Relaxed structures: CaO

One point defect at a time was put into strained CaO: O vacancy; H interstitial; Li interstitial. The perfect cell has 32 atoms. Its lattice was held, and the atoms relaxed.

CaO (I4/mmm), under +3% of biaxial strain in the (001) plane, relaxed in PBE:
{"group": "I4/mmm", "cell": {"a": 3.524, "c": 4.75}, "sites": [["Ca", "2a", 0, 0, 0], ["O", "2b", 0, 0, 0.5]]}

A neutral O vacancy in CaO (I4/mmm), under +3% of biaxial strain in the (001) plane, 32-atom cell, relaxed in PBE:
{"group": "I4/mmm", "cell": {"a": 9.969, "c": 9.499}, "sites": [["Ca", "4d", 0, 0.5, 0.25], ["Ca", "4e", 0, 0, 0.2461], ["Ca", "8f", 0.25, 0.25, 0.25], ["Ca", "8i", 0, 0.2493, 0], ["Ca", "8j", 0, 0.2577, 0.5], ["O", "2a", 0, 0, 0], ["O", "4c", 0, 0.5, 0], ["O", "8h", 0.2477, 0.2477, 0], ["O", "16n", 0, 0.2512, 0.2496]]}

A neutral H interstitial in CaO (I4/mmm), under +3% of biaxial strain in the (001) plane, 32-atom cell, relaxed in PBE:
33
Lattice="0 -7.0489 4.7497 0 -7.0489 -4.7497 7.0489 0 4.7497" pbc="T T T"
Ca 1.762 -8.868 -2.312
O 1.762 -12.246 -0.014
Ca 0.007 -10.58 -0.002
O 1.762 -8.808 -0.003
Ca 0.026 -7.068 -0.005
Ca 3.498 -7.068 -0.005
Ca 6.866 -6.972 -0.01
O 1.762 -5.344 -0.008
O 5.27 -5.286 -0.002
Ca 3.573 -3.611 -0.007
O 1.762 -2.049 -0.027
Ca 1.762 -12.395 2.331
Ca 1.762 -8.852 2.317
Ca 5.285 -12.325 2.37
O 3.538 -10.595 2.368
Ca 5.288 -8.829 2.37
O 0.003 -7.076 2.39
O 3.521 -7.076 2.39
O 7.024 -7.077 2.359
Ca 1.762 -5.327 2.396
Ca 5.289 -5.276 2.37
O 3.532 -3.541 2.37
O 7.036 -3.546 2.368
Ca 5.286 -1.78 2.37
O 5.29 -8.81 4.746
Ca 3.708 -6.972 4.739
O 5.303 -5.286 4.748
Ca 7 -3.611 4.743
Ca 3.517 -3.531 4.747
O 5.283 -1.761 4.746
H 1.762 -8.093 4.922
O 3.549 -7.077 7.109
O 7.041 -3.541 7.12

A neutral Li interstitial in CaO (I4/mmm), under +3% of biaxial strain in the (001) plane, 32-atom cell, spin-polarized, relaxed in PBE:
{"group": "I-42m", "cell": {"a": 9.969, "c": 9.499}, "sites": [["Ca", "8i", 0.1209, 0.1209, 0.1283], ["Ca", "8i", 0.1413, 0.1413, 0.6366], ["Ca", "16j", 0.1226, 0.3751, 0.3778], ["Li", "2b", 0, 0, 0.5], ["O", "8i", 0.1164, 0.1164, 0.3837], ["O", "8i", 0.1276, 0.1276, 0.8783], ["O", "16j", 0.1222, 0.3724, 0.1277]]}
